Relaxed structures: SiO2

In SiO2, every Si atom was replaced by C, Ge or Sn. Each began in the structure of SiO2, and the atoms and the lattice relaxed within its symmetry.

SiO2 (P21/c), relaxed in PBEsol:
{"group": "P2_1/c", "cell": {"a": 8.867, "b": 7.949, "c": 8.866, "beta": 90.24}, "sites": [["O", "2a", 0, 0, 0], ["O", "2b", 0.5, 0, 0], ["O", "4e", 0.0088, 0.7006, 0.1305], ["O", "4e", 0.1548, 0.5436, 0.7527], ["O", "4e", 0.2278, 0.0794, 0.5181], ["O", "4e", 0.2491, 0.6784, 0.4966], ["O", "4e", 0.2699, 0.2352, 0.7785], ["O", "4e", 0.3714, 0.5726, 0.2395], ["O", "4e", 0.4977, 0.684, 0.9001], ["Si", "4e", 0.1033, 0.6297, 0.5949], ["Si", "4e", 0.1608, 0.1257, 0.3539], ["Si", "4e", 0.3429, 0.107, 0.6573], ["Si", "4e", 0.4045, 0.6408, 0.4095]]}

CO2 (P21/c), unstable to distortion according to a learned potential, relaxed in PBEsol:
{"group": "P2_1/c", "cell": {"a": 7.209, "b": 6.874, "c": 7.189, "beta": 90.48}, "sites": [["C", "4e", 0.1149, 0.6099, 0.6012], ["C", "4e", 0.1556, 0.1573, 0.3584], ["C", "4e", 0.3364, 0.1143, 0.6693], ["C", "4e", 0.4086, 0.6351, 0.4041], ["O", "2a", 0, 0, 0], ["O", "2b", 0.5, 0, 0], ["O", "4e", 0.0211, 0.72, 0.1808], ["O", "4e", 0.1775, 0.1069, 0.548], ["O", "4e", 0.2027, 0.507, 0.744], ["O", "4e", 0.244, 0.6974, 0.4898], ["O", "4e", 0.2876, 0.203, 0.8326], ["O", "4e", 0.3778, 0.5798, 0.221], ["O", "4e", 0.4992, 0.1826, 0.5959]]}

CO2 (P21/c), unstable to distortion according to a learned potential, relaxed in r2SCAN:
{"group": "P2_1/c", "cell": {"a": 7.2, "b": 6.857, "c": 7.187, "beta": 90.46}, "sites": [["C", "4e", 0.1149, 0.6101, 0.6009], ["C", "4e", 0.1555, 0.1571, 0.3579], ["C", "4e", 0.3362, 0.114, 0.6692], ["C", "4e", 0.4086, 0.6353, 0.4042], ["O", "2a", 0, 0, 0], ["O", "2b", 0.5, 0, 0], ["O", "4e", 0.0213, 0.7201, 0.1811], ["O", "4e", 0.1773, 0.1064, 0.5474], ["O", "4e", 0.2032, 0.5067, 0.7431], ["O", "4e", 0.2437, 0.6974, 0.489], ["O", "4e", 0.2869, 0.2027, 0.8321], ["O", "4e", 0.3781, 0.5802, 0.2212], ["O", "4e", 0.4989, 0.1824, 0.5957]]}

GeO2 (P21/c), relaxed in PBEsol:
{"group": "P2_1/c", "cell": {"a": 9.111, "b": 8.198, "c": 9.115, "beta": 91.4}, "sites": [["Ge", "4e", 0.1147, 0.6261, 0.603], ["Ge", "4e", 0.164, 0.1487, 0.3544], ["Ge", "4e", 0.3356, 0.0896, 0.662], ["Ge", "4e", 0.407, 0.6562, 0.4102], ["O", "2a", 0, 0, 0], ["O", "2b", 0.5, 0, 0], ["O", "4e", 0.0174, 0.7122, 0.182], ["O", "4e", 0.1825, 0.0964, 0.5408], ["O", "4e", 0.2086, 0.5153, 0.7404], ["O", "4e", 0.2404, 0.7123, 0.4856], ["O", "4e", 0.29, 0.1941, 0.8235], ["O", "4e", 0.3752, 0.6088, 0.2238], ["O", "4e", 0.4943, 0.1612, 0.5799]]}

GeO2 (P21/c), relaxed in r2SCAN:
{"group": "P2_1/c", "cell": {"a": 9.087, "b": 8.162, "c": 9.109, "beta": 91.44}, "sites": [["Ge", "4e", 0.1144, 0.6269, 0.6022], ["Ge", "4e", 0.1642, 0.1473, 0.354], ["Ge", "4e", 0.3353, 0.0881, 0.6617], ["Ge", "4e", 0.4075, 0.6568, 0.4107], ["O", "2a", 0, 0, 0], ["O", "2b", 0.5, 0, 0], ["O", "4e", 0.0168, 0.7117, 0.1798], ["O", "4e", 0.1844, 0.0945, 0.5391], ["O", "4e", 0.2066, 0.5163, 0.7399], ["O", "4e", 0.2409, 0.7102, 0.4854], ["O", "4e", 0.2882, 0.1948, 0.8206], ["O", "4e", 0.3757, 0.6088, 0.2253], ["O", "4e", 0.4928, 0.1619, 0.5804]]}

SnO2 (P21/c), unstable to distortion according to a learned potential, relaxed in PBEsol:
{"group": "P2_1/c", "cell": {"a": 7.932, "b": 8.052, "c": 10.477, "beta": 93.65}, "sites": [["O", "2a", 0, 0, 0], ["O", "2b", 0.5, 0, 0], ["O", "4e", 0.0516, 0.7073, 0.7311], ["O", "4e", 0.1709, 0.1293, 0.4737], ["O", "4e", 0.2226, 0.7408, 0.4592], ["O", "4e", 0.2843, 0.0308, 0.7595], ["O", "4e", 0.3063, 0.1084, 0.1933], ["O", "4e", 0.3932, 0.7429, 0.1756], ["O", "4e", 0.4851, 0.6107, 0.916], ["Sn", "4e", 0.1867, 0.2428, 0.8166], ["Sn", "4e", 0.1898, 0.591, 0.6088], ["Sn", "4e", 0.3186, 0.5451, 0.0556], ["Sn", "4e", 0.4276, 0.6547, 0.3569]]}

SnO2 (P21/c), unstable to distortion according to a learned potential, relaxed in r2SCAN:
{"group": "P2_1/c", "cell": {"a": 7.939, "b": 8.035, "c": 10.47, "beta": 93.8}, "sites": [["O", "2a", 0, 0, 0], ["O", "2b", 0.5, 0, 0], ["O", "4e", 0.0505, 0.7071, 0.7295], ["O", "4e", 0.1739, 0.1273, 0.4716], ["O", "4e", 0.2245, 0.7402, 0.4602], ["O", "4e", 0.2858, 0.0325, 0.7598], ["O", "4e", 0.3061, 0.1074, 0.1932], ["O", "4e", 0.3913, 0.7424, 0.1767], ["O", "4e", 0.4867, 0.6126, 0.9175], ["Sn", "4e", 0.187, 0.2437, 0.8152], ["Sn", "4e", 0.1893, 0.5913, 0.6086], ["Sn", "4e", 0.3196, 0.5456, 0.0558], ["Sn", "4e", 0.4271, 0.6541, 0.3571]]}
